Relaxed structures: LaBr3

Films of LaBr3 with (0001) faces were cut to different thicknesses. Each has the bulk's composition, and bare surfaces. The in-plane lattice was held at the bulk's, and all atoms relaxed.

LaBr3 (P63/m), relaxed in HSE06:
{"group": "P6_3/m", "cell": {"a": 8.078, "c": 4.502}, "sites": [["Br", "6h", 0.0876, 0.3896, 0.25], ["La", "2d", "1/3", "2/3", 0.75]]}

LaBr3 (P63/m), relaxed in r2SCAN+D4:
{"group": "P6_3/m", "cell": {"a": 8.005, "c": 4.515}, "sites": [["Br", "6h", 0.0863, 0.3856, 0.25], ["La", "2d", "1/3", "2/3", 0.75]]}

The (0001) surface of LaBr3 (P63/m), 6.7 Å film, relaxed in HSE06:
12
Lattice="8.0769 0 0 -4.0384 6.9948 0 0 0 17.4504" pbc="T T F"
Br 4.974 0.39 6.253
Br 1.889 2.492 6.253
Br 5.251 4.113 6.253
La 0 4.663 6.698
La 4.038 2.332 8.725
Br -0.866 2.558 8.725
Br 2.256 4.966 8.725
Br -1.39 6.465 8.725
La 0 4.663 10.752
Br 4.974 0.39 11.197
Br 1.889 2.492 11.197
Br 5.251 4.113 11.197

The (0001) surface of LaBr3 (P63/m), 6.7 Å film, relaxed in PBEsol:
12
Lattice="7.9246 0 0 -3.9623 6.8629 0 0 0 17.4504" pbc="T T F"
Br 4.914 0.411 6.309
Br 1.862 2.402 6.309
Br 5.111 4.05 6.309
La 0 4.575 6.725
La 3.962 2.288 8.725
Br -0.837 2.488 8.725
Br 2.226 4.894 8.725
Br -1.389 6.344 8.725
La 0 4.575 10.726
Br 4.914 0.411 11.141
Br 1.862 2.402 11.141
Br 5.111 4.05 11.141

The (0001) surface of LaBr3 (P63/m), 6.7 Å film, relaxed in r2SCAN:
12
Lattice="8.0757 0 0 -4.0379 6.9938 0 0 0 17.4504" pbc="T T F"
Br 4.991 0.396 6.256
Br 1.885 2.474 6.256
Br 5.237 4.124 6.256
La 0 4.663 6.696
La 4.038 2.331 8.725
Br -0.863 2.543 8.725
Br 2.267 4.975 8.725
Br -1.404 6.47 8.725
La 0 4.663 10.755
Br 4.991 0.396 11.195
Br 1.885 2.474 11.195
Br 5.237 4.124 11.195

The (0001) surface of LaBr3 (P63/m), 6.7 Å film, relaxed in r2SCAN+D4:
12
Lattice="8.0057 0 0 -4.0029 6.9332 0 0 0 17.4504" pbc="T T F"
Br 4.979 0.399 6.252
Br 1.859 2.422 6.252
Br 5.171 4.112 6.252
La 0 4.622 6.69
La 4.003 2.311 8.725
Br -0.858 2.507 8.725
Br 2.261 4.936 8.725
Br -1.403 6.423 8.725
La 0 4.622 10.76
Br 4.979 0.399 11.199
Br 1.859 2.422 11.199
Br 5.171 4.112 11.199

The (0001) surface of LaBr3 (P63/m), 11.1 Å film, relaxed in HSE06:
20
Lattice="8.0769 0 0 -4.0384 6.9948 0 0 0 21.9009" pbc="T T F"
Br 4.982 0.382 6.209
Br 1.878 2.489 6.209
Br 5.255 4.124 6.209
La 0 4.663 6.755
La 4.038 2.332 8.536
Br -0.846 2.623 8.786
Br 2.19 4.951 8.786
Br -1.344 6.416 8.786
Br 5.192 0.63 10.95
Br 1.988 2.183 10.95
Br 4.935 4.182 10.95
La 0 4.663 10.95
Br -0.846 2.623 13.115
Br 2.19 4.951 13.115
Br -1.344 6.416 13.115
La 4.038 2.332 13.365
La 0 4.663 15.146
Br 4.982 0.382 15.692
Br 1.878 2.489 15.692
Br 5.255 4.124 15.692

The (0001) surface of LaBr3 (P63/m), 11.1 Å film, relaxed in PBEsol:
20
Lattice="7.9246 0 0 -3.9623 6.8629 0 0 0 21.9009" pbc="T T F"
Br 4.93 0.397 6.281
Br 1.841 2.395 6.281
Br 5.116 4.071 6.281
La 0 4.575 6.8
La 3.962 2.288 8.568
Br -0.829 2.548 8.808
Br 2.17 4.871 8.808
Br -1.341 6.307 8.808
Br 5.116 0.609 10.95
Br 1.932 2.128 10.95
Br 4.839 4.126 10.95
La 0 4.575 10.95
Br -0.829 2.548 13.093
Br 2.17 4.871 13.093
Br -1.341 6.307 13.093
La 3.962 2.288 13.332
La 0 4.575 15.101
Br 4.93 0.397 15.619
Br 1.841 2.395 15.619
Br 5.116 4.071 15.619

The (0001) surface of LaBr3 (P63/m), 11.1 Å film, relaxed in r2SCAN:
20
Lattice="8.0757 0 0 -4.0379 6.9938 0 0 0 21.9009" pbc="T T F"
Br 5.005 0.387 6.207
Br 1.871 2.466 6.207
Br 5.238 4.141 6.207
La 0 4.663 6.746
La 4.038 2.331 8.527
Br -0.843 2.609 8.777
Br 2.2 4.959 8.777
Br -1.357 6.419 8.777
Br 5.201 0.624 10.95
Br 1.978 2.178 10.95
Br 4.935 4.192 10.95
La 0 4.663 10.95
Br -0.843 2.609 13.124
Br 2.2 4.959 13.124
Br -1.357 6.419 13.124
La 4.038 2.331 13.374
La 0 4.663 15.155
Br 5.005 0.387 15.694
Br 1.871 2.466 15.694
Br 5.238 4.141 15.694

The (0001) surface of LaBr3 (P63/m), 11.1 Å film, relaxed in r2SCAN+D4:
20
Lattice="8.0057 0 0 -4.0029 6.9332 0 0 0 21.9009" pbc="T T F"
Br 4.997 0.391 6.201
Br 1.843 2.41 6.201
Br 5.168 4.132 6.201
La 0 4.622 6.734
La 4.003 2.311 8.523
Br -0.837 2.571 8.767
Br 2.195 4.922 8.767
Br -1.357 6.373 8.767
Br 5.168 0.611 10.95
Br 1.948 2.152 10.95
Br 4.892 4.17 10.95
La 0 4.622 10.95
Br -0.837 2.571 13.133
Br 2.195 4.922 13.133
Br -1.357 6.373 13.133
La 4.003 2.311 13.378
La 0 4.622 15.167
Br 4.997 0.391 15.7
Br 1.843 2.41 15.7
Br 5.168 4.132 15.7

The (0001) surface of LaBr3 (P63/m), 15.6 Å film, relaxed in HSE06:
28
Lattice="8.0769 0 0 -4.0384 6.9948 0 0 0 26.3513" pbc="T T F"
Br 4.988 0.38 6.174
Br 1.874 2.485 6.174
Br 5.253 4.13 6.174
La 0 4.663 6.744
La 4.038 2.332 8.47
Br -0.858 2.634 8.767
Br 2.186 4.935 8.767
Br -1.328 6.42 8.767
Br 5.226 0.619 10.894
Br 1.961 2.159 10.894
Br 4.928 4.216 10.894
La 0 4.663 10.987
La 4.038 2.332 13.176
Br -0.84 2.69 13.176
Br 2.129 4.923 13.176
Br -1.289 6.377 13.176
La 0 4.663 15.364
Br 5.226 0.619 15.457
Br 1.961 2.159 15.457
Br 4.928 4.216 15.457
Br -0.858 2.634 17.584
Br 2.186 4.935 17.584
Br -1.328 6.42 17.584
La 4.038 2.332 17.882
La 0 4.663 19.607
Br 4.988 0.38 20.177
Br 1.874 2.485 20.177
Br 5.253 4.13 20.177

The (0001) surface of LaBr3 (P63/m), 15.6 Å film, relaxed in PBEsol:
28
Lattice="7.9246 0 0 -3.9623 6.8629 0 0 0 26.3513" pbc="T T F"
Br 4.938 0.395 6.273
Br 1.836 2.389 6.273
Br 5.114 4.079 6.273
La 0 4.575 6.812
La 3.962 2.288 8.534
Br -0.84 2.561 8.815
Br 2.164 4.854 8.815
Br -1.324 6.31 8.815
Br 5.15 0.598 10.921
Br 1.905 2.104 10.921
Br 4.832 4.161 10.921
La 0 4.575 11.009
La 3.962 2.288 13.176
Br -0.824 2.612 13.176
Br 2.113 4.843 13.176
Br -1.288 6.271 13.176
La 0 4.575 15.343
Br 5.15 0.598 15.43
Br 1.905 2.104 15.43
Br 4.832 4.161 15.43
Br -0.84 2.561 17.537
Br 2.164 4.854 17.537
Br -1.324 6.31 17.537
La 3.962 2.288 17.817
La 0 4.575 19.54
Br 4.938 0.395 20.078
Br 1.836 2.389 20.078
Br 5.114 4.079 20.078

The (0001) surface of LaBr3 (P63/m), 15.6 Å film, relaxed in r2SCAN:
28
Lattice="8.0757 0 0 -4.0379 6.9938 0 0 0 26.3513" pbc="T T F"
Br 5.013 0.386 6.168
Br 1.866 2.46 6.168
Br 5.235 4.148 6.168
La 0 4.663 6.729
La 4.038 2.331 8.458
Br -0.856 2.622 8.752
Br 2.196 4.942 8.752
Br -1.34 6.424 8.752
Br 5.236 0.614 10.892
Br 1.952 2.152 10.892
Br 4.926 4.227 10.892
La 0 4.663 10.982
La 4.038 2.331 13.176
Br -0.836 2.677 13.176
Br 2.138 4.931 13.176
Br -1.302 6.379 13.176
La 0 4.663 15.369
Br 5.236 0.614 15.459
Br 1.952 2.152 15.459
Br 4.926 4.227 15.459
Br -0.856 2.622 17.599
Br 2.196 4.942 17.599
Br -1.34 6.424 17.599
La 4.038 2.331 17.894
La 0 4.663 19.622
Br 5.013 0.386 20.184
Br 1.866 2.46 20.184
Br 5.235 4.148 20.184

The (0001) surface of LaBr3 (P63/m), 15.6 Å film, relaxed in r2SCAN+D4:
28
Lattice="8.0057 0 0 -4.0029 6.9332 0 0 0 26.3513" pbc="T T F"
Br 5.006 0.39 6.16
Br 1.838 2.403 6.16
Br 5.165 4.14 6.16
La 0 4.622 6.712
La 4.003 2.311 8.453
Br -0.85 2.585 8.74
Br 2.189 4.905 8.74
Br -1.34 6.377 8.74
Br 5.204 0.603 10.891
Br 1.923 2.125 10.891
Br 4.882 4.206 10.891
La 0 4.622 10.978
La 4.003 2.311 13.176
Br -0.826 2.637 13.176
Br 2.132 4.899 13.176
Br -1.306 6.33 13.176
La 0 4.622 15.373
Br 5.204 0.603 15.46
Br 1.923 2.125 15.46
Br 4.882 4.206 15.46
Br -0.85 2.585 17.612
Br 2.189 4.905 17.612
Br -1.34 6.377 17.612
La 4.003 2.311 17.898
La 0 4.622 19.639
Br 5.006 0.39 20.192
Br 1.838 2.403 20.192
Br 5.165 4.14 20.192

The (0001) surface of LaBr3 (P63/m), 20.0 Å film, relaxed in HSE06:
36
Lattice="8.0769 0 0 -4.0384 6.9948 0 0 0 30.8018" pbc="T T F"
Br 4.99 0.38 6.146
Br 1.873 2.484 6.146
Br 5.253 4.131 6.146
La 0 4.663 6.721
La 4.038 2.332 8.436
Br -0.86 2.637 8.742
Br 2.185 4.932 8.742
Br -1.325 6.421 8.742
Br 5.234 0.619 10.863
Br 1.958 2.153 10.863
Br 4.924 4.223 10.863
La 0 4.663 10.973
La 4.038 2.332 13.12
Br -0.851 2.704 13.16
Br 2.122 4.906 13.16
Br -1.271 6.38 13.16
Br 5.264 0.611 15.401
Br 1.936 2.13 15.401
Br 4.916 4.253 15.401
La 0 4.663 15.401
Br -0.851 2.704 17.642
Br 2.122 4.906 17.642
Br -1.271 6.38 17.642
La 4.038 2.332 17.681
La 0 4.663 19.829
Br 5.234 0.619 19.939
Br 1.958 2.153 19.939
Br 4.924 4.223 19.939
Br -0.86 2.637 22.059
Br 2.185 4.932 22.059
Br -1.325 6.421 22.059
La 4.038 2.332 22.365
La 0 4.663 24.081
Br 4.99 0.38 24.656
Br 1.873 2.484 24.656
Br 5.253 4.131 24.656

The (0001) surface of LaBr3 (P63/m), 20.0 Å film, relaxed in PBEsol:
36
Lattice="7.9246 0 0 -3.9623 6.8629 0 0 0 30.8018" pbc="T T F"
Br 4.937 0.395 6.27
Br 1.835 2.39 6.27
Br 5.114 4.079 6.27
La 0 4.575 6.812
La 3.962 2.288 8.526
Br -0.843 2.564 8.814
Br 2.163 4.851 8.814
Br -1.321 6.311 8.814
Br 5.156 0.597 10.916
Br 1.901 2.099 10.916
Br 4.829 4.167 10.916
La 0 4.575 11.018
La 3.962 2.288 13.15
Br -0.835 2.628 13.185
Br 2.104 4.826 13.185
Br -1.269 6.272 13.185
Br 5.187 0.589 15.401
Br 1.879 2.076 15.401
Br 4.821 4.198 15.401
La 0 4.575 15.401
Br -0.835 2.628 17.617
Br 2.104 4.826 17.617
Br -1.269 6.272 17.617
La 3.962 2.288 17.651
La 0 4.575 19.784
Br 5.156 0.597 19.885
Br 1.901 2.099 19.885
Br 4.829 4.167 19.885
Br -0.843 2.564 21.988
Br 2.163 4.851 21.988
Br -1.321 6.311 21.988
La 3.962 2.288 22.276
La 0 4.575 23.989
Br 4.937 0.395 24.531
Br 1.835 2.39 24.531
Br 5.114 4.079 24.531

The (0001) surface of LaBr3 (P63/m), 20.0 Å film, relaxed in r2SCAN:
36
Lattice="8.0757 0 0 -4.0379 6.9938 0 0 0 30.8018" pbc="T T F"
Br 5.014 0.386 6.135
Br 1.865 2.458 6.135
Br 5.234 4.15 6.135
La 0 4.663 6.701
La 4.038 2.331 8.419
Br -0.858 2.624 8.722
Br 2.194 4.938 8.722
Br -1.336 6.425 8.722
Br 5.244 0.614 10.856
Br 1.948 2.146 10.856
Br 4.922 4.234 10.856
La 0 4.663 10.964
La 4.038 2.331 13.116
Br -0.847 2.691 13.155
Br 2.131 4.914 13.155
Br -1.284 6.382 13.155
Br 5.275 0.608 15.401
Br 1.927 2.122 15.401
Br 4.912 4.264 15.401
La 0 4.663 15.401
Br -0.847 2.691 17.647
Br 2.131 4.914 17.647
Br -1.284 6.382 17.647
La 4.038 2.331 17.686
La 0 4.663 19.838
Br 5.244 0.614 19.945
Br 1.948 2.146 19.945
Br 4.922 4.234 19.945
Br -0.858 2.624 22.08
Br 2.194 4.938 22.08
Br -1.336 6.425 22.08
La 4.038 2.331 22.383
La 0 4.663 24.101
Br 5.014 0.386 24.667
Br 1.865 2.458 24.667
Br 5.234 4.15 24.667

The (0001) surface of LaBr3 (P63/m), 20.0 Å film, relaxed in r2SCAN+D4:
36
Lattice="8.0057 0 0 -4.0029 6.9332 0 0 0 30.8018" pbc="T T F"
Br 5.007 0.39 6.125
Br 1.837 2.402 6.125
Br 5.165 4.142 6.125
La 0 4.622 6.681
La 4.003 2.311 8.414
Br -0.852 2.587 8.707
Br 2.188 4.902 8.707
Br -1.336 6.377 8.707
Br 5.212 0.602 10.854
Br 1.919 2.118 10.854
Br 4.878 4.213 10.854
La 0 4.622 10.955
La 4.003 2.311 13.116
Br -0.838 2.652 13.152
Br 2.125 4.882 13.152
Br -1.288 6.333 13.152
Br 5.245 0.598 15.401
Br 1.898 2.092 15.401
Br 4.866 4.243 15.401
La 0 4.622 15.401
La 4.003 2.311 17.686
Br -0.838 2.652 17.65
Br 2.125 4.882 17.65
Br -1.288 6.333 17.65
La 0 4.622 19.846
Br 5.212 0.602 19.948
Br 1.919 2.118 19.948
Br 4.878 4.213 19.948
Br -0.852 2.587 22.094
Br 2.188 4.902 22.094
Br -1.336 6.377 22.094
La 4.003 2.311 22.388
La 0 4.622 24.121
Br 5.007 0.39 24.676
Br 1.837 2.402 24.676
Br 5.165 4.142 24.676
